Relaxed structures: TaFeRhZn

In TaFeRhZn, one Ta atom in 8 was replaced by Nb, Sn or W. All runs used one cell of 32 atoms, in which the atoms and the lattice relaxed.

TaFeRhZn (F-43m), relaxed in PBEsol (VASP):
{"group": "F-43m", "cell": {"a": 5.989}, "sites": [["Fe", "4d", 0.25, 0.25, 0.75], ["Rh", "4c", 0.25, 0.25, 0.25], ["Ta", "4a", 0, 0, 0], ["Zn", "4b", 0, 0, 0.5]]}

Nb substituting for Ta in TaFeRhZn (F-43m), 1 in 8, relaxed in r2SCAN (VASP):
{"group": "F-43m", "cell": {"a": 12.042}, "sites": [["Fe", "16e", 0.125, 0.125, 0.625], ["Fe", "16e", 0.1251, 0.1251, 0.1251], ["Nb", "4a", 0, 0, 0], ["Rh", "16e", 0.125, 0.125, 0.375], ["Rh", "16e", 0.1252, 0.1252, 0.8748], ["Ta", "4b", 0, 0, 0.5], ["Ta", "24g", 0, 0.25, 0.25], ["Zn", "4c", 0.25, 0.25, 0.25], ["Zn", "4d", 0.25, 0.25, 0.75], ["Zn", "24f", 0, 0, 0.2499]]}

Nb substituting for Ta in TaFeRhZn (F-43m), 1 in 8, relaxed in PBEsol (VASP):
{"group": "F-43m", "cell": {"a": 11.978}, "sites": [["Fe", "16e", 0.125, 0.125, 0.125], ["Fe", "16e", 0.125, 0.125, 0.625], ["Nb", "4a", 0, 0, 0], ["Rh", "16e", 0.125, 0.125, 0.375], ["Rh", "16e", 0.1252, 0.1252, 0.8748], ["Ta", "4b", 0, 0, 0.5], ["Ta", "24g", 0, 0.25, 0.75], ["Zn", "4c", 0.25, 0.25, 0.25], ["Zn", "4d", 0.25, 0.25, 0.75], ["Zn", "24f", 0, 0, 0.2498]]}

Sn substituting for Ta in TaFeRhZn (F-43m), 1 in 8, relaxed in r2SCAN (VASP):
{"group": "F-43m", "cell": {"a": 12.06}, "sites": [["Fe", "16e", 0.1245, 0.1245, 0.6245], ["Fe", "16e", 0.1258, 0.1258, 0.1258], ["Rh", "16e", 0.1252, 0.1252, 0.3748], ["Rh", "16e", 0.1257, 0.1257, 0.8743], ["Sn", "4a", 0, 0, 0], ["Ta", "4b", 0, 0, 0.5], ["Ta", "24g", 0, 0.25, 0.75], ["Zn", "4c", 0.25, 0.25, 0.25], ["Zn", "4d", 0.25, 0.25, 0.75], ["Zn", "24f", 0, 0, 0.2526]]}

Sn substituting for Ta in TaFeRhZn (F-43m), 1 in 8, relaxed in PBEsol (VASP):
{"group": "F-43m", "cell": {"a": 11.997}, "sites": [["Fe", "16e", 0.1246, 0.1246, 0.6246], ["Fe", "16e", 0.1256, 0.1256, 0.1256], ["Rh", "16e", 0.1252, 0.1252, 0.3748], ["Rh", "16e", 0.1256, 0.1256, 0.8744], ["Sn", "4a", 0, 0, 0], ["Ta", "4b", 0, 0, 0.5], ["Ta", "24g", 0.0001, 0.25, 0.25], ["Zn", "4c", 0.25, 0.25, 0.25], ["Zn", "4d", 0.25, 0.25, 0.75], ["Zn", "24f", 0, 0, 0.2526]]}

W substituting for Ta in TaFeRhZn (F-43m), 1 in 8, relaxed in r2SCAN (VASP):
{"group": "F-43m", "cell": {"a": 12.027}, "sites": [["Fe", "16e", 0.1227, 0.1227, 0.1227], ["Fe", "16e", 0.1252, 0.1252, 0.6252], ["Rh", "16e", 0.1243, 0.1243, 0.8757], ["Rh", "16e", 0.1251, 0.1251, 0.3749], ["Ta", "4b", 0, 0, 0.5], ["Ta", "24g", 0.0001, 0.25, 0.75], ["W", "4a", 0, 0, 0], ["Zn", "4c", 0.25, 0.25, 0.25], ["Zn", "4d", 0.25, 0.25, 0.75], ["Zn", "24f", 0, 0, 0.2504]]}

W substituting for Ta in TaFeRhZn (F-43m), 1 in 8, relaxed in PBEsol (VASP):
{"group": "F-43m", "cell": {"a": 11.965}, "sites": [["Fe", "16e", 0.1226, 0.1226, 0.1226], ["Fe", "16e", 0.1253, 0.1253, 0.6252], ["Rh", "16e", 0.1244, 0.1244, 0.8756], ["Rh", "16e", 0.1251, 0.1251, 0.3749], ["Ta", "4b", 0, 0, 0.5], ["Ta", "24g", 0.0002, 0.25, 0.75], ["W", "4a", 0, 0, 0], ["Zn", "4c", 0.25, 0.25, 0.25], ["Zn", "4d", 0.25, 0.25, 0.75], ["Zn", "24f", 0, 0, 0.2503]]}
